Relaxed structures: Sr2NiCu

Films of Sr2NiCu with (11-20) faces were cut to different thicknesses. Each has the bulk's composition, and bare surfaces. The in-plane lattice was held at the bulk's, and all atoms relaxed.

Sr2NiCu (R3m), relaxed in r2SCAN+rVV10:
{"group": "R3m", "cell": {"a": 4.166, "c": 23.442}, "sites": [["Cu", "3a", 0, 0, 0.7519], ["Ni", "3a", 0, 0, 0.4181], ["Sr", "3a", 0, 0, 0.0004], ["Sr", "3a", 0, 0, 0.1697]]}

The (11-20) surface of Sr2NiCu (R3m), 4.2 Å film, relaxed in r2SCAN:
8
Lattice="8.2387 0.0329 0 -2.1588 6.9291 0 0 0 15.0769" pbc="T T F"
Cu 1.64 1.534 6.334
Sr -1.061 3.576 6.515
Sr 2.652 4.804 6.506
Ni 0.123 6.334 6.969
Ni 1.203 2.869 8.108
Sr 0.018 0.112 8.562
Sr 3.732 1.339 8.57
Cu 0.56 4.999 8.743

The (11-20) surface of Sr2NiCu (R3m), 4.2 Å film, relaxed in PBEsol:
8
Lattice="8.0625 0 0 -2.1401 6.869 0 0 0 15.0769" pbc="T T F"
Cu 1.591 1.533 6.327
Sr -1.054 3.539 6.536
Sr 2.585 4.734 6.53
Ni 0.096 6.268 6.94
Ni 1.166 2.833 8.137
Sr 0.016 0.104 8.541
Sr 3.655 1.3 8.547
Cu 0.521 4.968 8.75

The (11-20) surface of Sr2NiCu (R3m), 4.2 Å film, relaxed in r2SCAN+rVV10:
8
Lattice="8.1765 0.0281 0 -2.1465 6.8895 0 0 0 15.0769" pbc="T T F"
Cu 1.633 1.514 6.319
Sr -1.063 3.555 6.504
Sr 2.631 4.791 6.494
Ni 0.119 6.29 6.989
Ni 1.192 2.846 8.088
Sr 0.01 0.111 8.573
Sr 3.705 1.346 8.583
Cu 0.559 4.959 8.758

The (11-20) surface of Sr2NiCu (R3m), 6.2 Å film, relaxed in r2SCAN:
12
Lattice="8.2387 0.0329 0 -2.1588 6.9291 0 0 0 17.1539" pbc="T T F"
Sr -0.993 3.515 6.477
Sr 2.646 4.685 6.474
Cu 1.584 1.693 6.579
Ni 0.114 6.375 6.626
Sr 3.814 1.216 8.577
Ni 1.189 2.878 8.577
Cu 0.488 5.216 8.577
Sr -2.131 6.899 8.577
Ni 0.114 6.375 10.528
Cu 1.584 1.693 10.575
Sr -0.993 3.515 10.677
Sr 2.646 4.685 10.68

The (11-20) surface of Sr2NiCu (R3m), 6.2 Å film, relaxed in PBEsol:
12
Lattice="8.0625 0 0 -2.1401 6.869 0 0 0 17.1539" pbc="T T F"
Sr -0.998 3.479 6.508
Sr 2.583 4.635 6.506
Cu 1.544 1.679 6.562
Ni 0.085 6.304 6.621
Sr 3.72 1.181 8.577
Ni 1.159 2.839 8.577
Cu 0.455 5.158 8.577
Sr -2.106 6.85 8.577
Ni 0.085 6.304 10.533
Cu 1.544 1.679 10.592
Sr -0.998 3.479 10.645
Sr 2.583 4.635 10.648

The (11-20) surface of Sr2NiCu (R3m), 6.2 Å film, relaxed in r2SCAN+rVV10:
12
Lattice="8.1765 0.0281 0 -2.1465 6.8895 0 0 0 17.1539" pbc="T T F"
Sr -0.998 3.488 6.472
Sr 2.633 4.663 6.468
Cu 1.572 1.685 6.581
Ni 0.109 6.336 6.629
Sr 3.794 1.211 8.577
Ni 1.179 2.86 8.577
Cu 0.481 5.18 8.577
Sr -2.128 6.857 8.577
Ni 0.109 6.336 10.525
Cu 1.572 1.685 10.573
Sr -0.998 3.488 10.682
Sr 2.633 4.663 10.686

The (11-20) surface of Sr2NiCu (R3m), 8.3 Å film, relaxed in r2SCAN:
16
Lattice="8.2387 0.0329 0 -2.1588 6.9291 0 0 0 19.2308" pbc="T T F"
Sr -1.023 3.532 6.484
Sr 2.661 4.698 6.479
Cu 1.595 1.655 6.597
Ni 0.123 6.343 6.747
Sr 3.857 1.221 8.545
Ni 1.181 2.938 8.5
Sr 6.066 6.934 8.544
Cu 0.487 5.208 8.702
Cu 1.566 1.744 10.529
Sr 7.146 3.469 10.687
Sr 2.778 4.685 10.686
Ni 0.101 6.403 10.731
Ni 1.202 2.879 12.484
Cu 0.516 5.12 12.634
Sr 0.056 0.068 12.747
Sr 3.741 1.233 12.752

The (11-20) surface of Sr2NiCu (R3m), 8.3 Å film, relaxed in PBEsol:
16
Lattice="8.0625 0 0 -2.1401 6.869 0 0 0 19.2308" pbc="T T F"
Sr -1.025 3.499 6.52
Sr 2.596 4.644 6.515
Cu 1.555 1.639 6.579
Ni 0.094 6.272 6.74
Ni 1.146 2.901 8.498
Sr 5.913 6.848 8.549
Sr 3.765 1.188 8.55
Cu 0.454 5.157 8.706
Cu 1.524 1.723 10.525
Sr 6.983 3.413 10.682
Sr 2.695 4.622 10.681
Ni 0.076 6.336 10.733
Ni 1.164 2.838 12.491
Sr 0.045 0.064 12.711
Sr 3.666 1.21 12.716
Cu 0.485 5.074 12.651

The (11-20) surface of Sr2NiCu (R3m), 8.3 Å film, relaxed in r2SCAN+rVV10:
16
Lattice="8.1765 0.0281 0 -2.1465 6.8895 0 0 0 19.2308" pbc="T T F"
Sr -1.026 3.505 6.482
Sr 2.647 4.674 6.475
Cu 1.583 1.648 6.602
Ni 0.117 6.304 6.753
Ni 1.17 2.919 8.506
Sr 6.007 6.886 8.55
Sr 3.837 1.216 8.551
Cu 0.48 5.178 8.705
Cu 1.553 1.733 10.526
Sr 7.08 3.441 10.681
Sr 2.764 4.661 10.679
Ni 0.097 6.364 10.725
Ni 1.191 2.86 12.478
Cu 0.51 5.092 12.628
Sr 0.047 0.06 12.749
Sr 3.72 1.229 12.755
